Relaxed structures: Ba2YCu5S6

Biaxial strain was applied to Ba2YCu5S6 in the (100) plane. Positive strain is tensile. Indices refer to the conventional cell of the ordered crystal (C2/m). The atoms and the rest of the lattice relaxed, so that the only stress is the imposed one.

Ba2YCu5S6 (C2/m), -1.5% biaxial strain in the (100) plane, relaxed in PBE (VASP):
{"group": "C2/m", "cell": {"a": 14.062, "b": 3.99, "c": 10.103, "beta": 91.49}, "sites": [["Ba", "4i", 0.2394, 0, 0.7281], ["Cu", "2a", 0, 0, 0], ["Cu", "4i", 0.0299, 0, 0.2533], ["Cu", "4i", 0.1155, 0.5, 0.9716], ["S", "4i", 0.0636, 0.5, 0.7554], ["S", "4i", 0.1288, 0, 0.4422], ["S", "4i", 0.1497, 0, 0.0739], ["Y", "2d", 0, 0.5, 0.5]]}

Ba2YCu5S6 (C2/m), -0.75% biaxial strain in the (100) plane, relaxed in PBE (VASP):
{"group": "C2/m", "cell": {"a": 13.97, "b": 4.02, "c": 10.179, "beta": 91.71}, "sites": [["Ba", "4i", 0.2401, 0, 0.7277], ["Cu", "2a", 0, 0, 0], ["Cu", "4i", 0.0293, 0, 0.2534], ["Cu", "4i", 0.1155, 0.5, 0.9716], ["S", "4i", 0.064, 0.5, 0.7552], ["S", "4i", 0.1286, 0, 0.4421], ["S", "4i", 0.1499, 0, 0.0739], ["Y", "2d", 0, 0.5, 0.5]]}

Ba2YCu5S6 (C2/m), +0.75% biaxial strain in the (100) plane, relaxed in PBE (VASP):
{"group": "C2/m", "cell": {"a": 13.781, "b": 4.081, "c": 10.333, "beta": 92.11}, "sites": [["Ba", "4i", 0.2414, 0, 0.7272], ["Cu", "2a", 0, 0, 0], ["Cu", "4i", 0.0284, 0, 0.2535], ["Cu", "4i", 0.1155, 0.5, 0.9713], ["S", "4i", 0.0645, 0.5, 0.7548], ["S", "4i", 0.1283, 0, 0.442], ["S", "4i", 0.1505, 0, 0.0739], ["Y", "2d", 0, 0.5, 0.5]]}

Ba2YCu5S6 (C2/m), +1.5% biaxial strain in the (100) plane, relaxed in PBE (VASP):
{"group": "C2/m", "cell": {"a": 13.686, "b": 4.111, "c": 10.41, "beta": 92.29}, "sites": [["Ba", "4i", 0.242, 0, 0.7269], ["Cu", "2a", 0, 0, 0], ["Cu", "4i", 0.0281, 0, 0.2535], ["Cu", "4i", 0.1154, 0.5, 0.9712], ["S", "4i", 0.0646, 0.5, 0.7546], ["S", "4i", 0.1282, 0, 0.442], ["S", "4i", 0.1509, 0, 0.0741], ["Y", "2d", 0, 0.5, 0.5]]}

Ba2YCu5S6 (C2/m), +1.5% biaxial strain in the (100) plane, other dimensions held, relaxed in PBE (VASP):
{"group": "C2/m", "cell": {"a": 13.875, "b": 4.111, "c": 10.41, "beta": 91.94}, "sites": [["Ba", "4i", 0.2419, 0, 0.728], ["Cu", "2a", 0, 0, 0], ["Cu", "4i", 0.0271, 0, 0.2537], ["Cu", "4i", 0.114, 0.5, 0.9709], ["S", "4i", 0.0653, 0.5, 0.7539], ["S", "4i", 0.1271, 0, 0.4406], ["S", "4i", 0.1492, 0, 0.073], ["Y", "2d", 0, 0.5, 0.5]]}
